Relaxed structures: Pd

The crystal structure of Pd was changed from hcp to I4/mmm or fcc. The composition was held, and the atoms and the lattice relaxed within each structure's symmetry.

Pd (I4/mmm), unstable to distortion according to a learned potential, relaxed in PBEsol (VASP):
{"group": "I4/mmm", "cell": {"a": 3.224, "c": 2.821}, "sites": [["Pd", "2a", 0, 0, 0]]}

Pd (I4/mmm), unstable to distortion according to a learned potential, relaxed in PBE (GPAW):
{"group": "I4/mmm", "cell": {"a": 3.279, "c": 2.875}, "sites": [["Pd", "2a", 0, 0, 0]]}
